Relaxed structures: WMo2

A uniaxial stress strained WMo2 along [0001]. Positive strain is tensile. Indices refer to the conventional cell of the ordered crystal (P-3m1). On the cubic axes of the simpler crystal in which Mo and W aren't told apart, [0001] is of the type <111>. The atoms and the rest of the lattice relaxed, so that the only stress is the imposed one.

WMo2 (P-3m1), relaxed in PBEsol (VASP):
{"group": "P-3m1", "cell": {"a": 4.439, "c": 2.718}, "sites": [["Mo", "2d", "1/3", "2/3", 0.3349], ["W", "1a", 0, 0, 0]]}

WMo2 (P-3m1), -1.5% uniaxial strain along [0001], relaxed in PBEsol (VASP):
{"group": "P-3m1", "cell": {"a": 4.46, "c": 2.677}, "sites": [["Mo", "2d", "1/3", "2/3", 0.3353], ["W", "1a", 0, 0, 0]]}

WMo2 (P-3m1), -1.5% uniaxial strain along [0001], relaxed in PBE (GPAW):
{"group": "P-3m1", "cell": {"a": 4.5, "c": 2.701}, "sites": [["Mo", "2d", "1/3", "2/3", 0.335], ["W", "1a", 0, 0, 0]]}

WMo2 (P-3m1), +1.5% uniaxial strain along [0001], relaxed in PBEsol (VASP):
{"group": "P-3m1", "cell": {"a": 4.419, "c": 2.759}, "sites": [["Mo", "2d", "1/3", "2/3", 0.3345], ["W", "1a", 0, 0, 0]]}

WMo2 (P-3m1), +1.5% uniaxial strain along [0001], relaxed in PBE (GPAW):
{"group": "P-3m1", "cell": {"a": 4.458, "c": 2.784}, "sites": [["Mo", "2d", "1/3", "2/3", 0.3342], ["W", "1a", 0, 0, 0]]}

WMo2 (P-3m1), +3% uniaxial strain along [0001], relaxed in PBEsol (VASP):
{"group": "P-3m1", "cell": {"a": 4.4, "c": 2.8}, "sites": [["Mo", "2d", "1/3", "2/3", 0.3343], ["W", "1a", 0, 0, 0]]}

WMo2 (P-3m1), +3% uniaxial strain along [0001], relaxed in PBE (GPAW):
{"group": "P-3m1", "cell": {"a": 4.438, "c": 2.825}, "sites": [["Mo", "2d", "1/3", "2/3", 0.3338], ["W", "1a", 0, 0, 0]]}

WMo2 (P-3m1), +3% uniaxial strain along [0001], relaxed in r2SCAN (GPAW):
{"group": "P-3m1", "cell": {"a": 4.428, "c": 2.819}, "sites": [["Mo", "2d", "1/3", "2/3", 0.3341], ["W", "1a", 0, 0, 0]]}

WMo2 (P-3m1), +3% uniaxial strain along [0001], other dimensions held, relaxed in PBEsol (VASP):
{"group": "P-3m1", "cell": {"a": 4.439, "c": 2.8}, "sites": [["Mo", "2d", "1/3", "2/3", 0.3342], ["W", "1a", 0, 0, 0]]}

WMo2 (P-3m1), +3% uniaxial strain along [0001], other dimensions held, relaxed in PBE (GPAW):
{"group": "P-3m1", "cell": {"a": 4.479, "c": 2.825}, "sites": [["Mo", "2d", "1/3", "2/3", 0.3338], ["W", "1a", 0, 0, 0]]}
